Computed properties of WPt4Al3 (P4/mmm)

This crystal was built from WCu4Al3 (P4/mmm; itself made from AlCu by substitution) by replacing Cu by Pt.

The geometry is from r2SCAN (our DFT code, 500 eV cutoff) under symmetry constraints. Values from the hybrid HSE06 (our DFT code), PBEsol (our DFT code) and the hybrid HSE12+SOC (our DFT code) follow a separate relaxation.

Computing times, on virtual CPUs of a shared AMD EPYC server
Method | k-points | One run
r2SCAN (our DFT code) | 13×13×3 | 58 s on 1 CPU
PBEsol (our DFT code) | 13×13×3 | 34 s on 1 CPU
r2SCAN-L (VASP) | 13×13×3 | not given
r2SCAN+SOC (our DFT code) | 13×13×3 | 72 s on 2 CPUs
HSE06 (our DFT code) | 11×11×3 | 43 s on 6 CPUs
HSE12+SOC (our DFT code) | 11×11×3 | 98 s on 16 CPUs
One run is the wall time to compute the 8-atom cell from scratch, at fixed geometry with those k-points, plus any analysis of its bands, orbitals and charges, which differs between methods.

A machine-learned potential finds that this structure, once disturbed, distorts and gains at least 21 meV per atom. HSE06 tends to make a metal's bands too wide and its moments too large, so a GGA is often nearer to measurement. HSE12+SOC tends to make a metal's bands too wide and its moments too large, so a GGA is often nearer to measurement. HSE12 is a refit of the screened hybrid HSE06, with more exact exchange. The density of states is a broadened average over interpolated bands, and can be 20% or more from the value at the Fermi level itself.

The crystal is tetragonal (P4/mmm). Its primitive cell in POSCAR format:
WPt4Al3
1.0
2.804 0 0
0 2.804 0
0 0 14.8093
Al Pt W
3 4 1
Direct
0 0 0.2447
0 0 0.7553
0 0 0
0.5 0.5 0.3637
0.5 0.5 0.6363
0.5 0.5 0.8794
0.5 0.5 0.1206
0 0 0.5

Property | Method and value
Formation energy (eV/atom) | r2SCAN gives −0.757, HSE06 gives −0.842, PBEsol gives −0.731
Volume per atom (Å³) | r2SCAN gives 14.55, HSE06 gives 14.47, PBEsol gives 14.44, HSE12+SOC gives 14.39
Bulk modulus (GPa) | PBEsol gives 231
Density of states at E_F (states/eV per atom) | r2SCAN gives 0.50, HSE06 gives 0.37, PBEsol gives 0.55, HSE12+SOC gives 0.33
Shear modulus (GPa) | PBEsol gives 73
Debye temperature from elasticity (K) | PBEsol gives 302
Highest phonon at Γ (cm⁻¹) | PBEsol gives 353

It has no band gap in r2SCAN, and the states at the Fermi level are mainly Pt d and W d. It has none in HSE06 or HSE12+SOC either. The force field EAM disagrees on the shear modulus, giving 48 GPa.

At 0 K, PBEsol finds no imaginary vibration at the zone centre, though the machine-learned potential PET-OMat-S finds it unstable, with imaginary vibration in a supercell of 32 atoms (down to 62i cm⁻¹).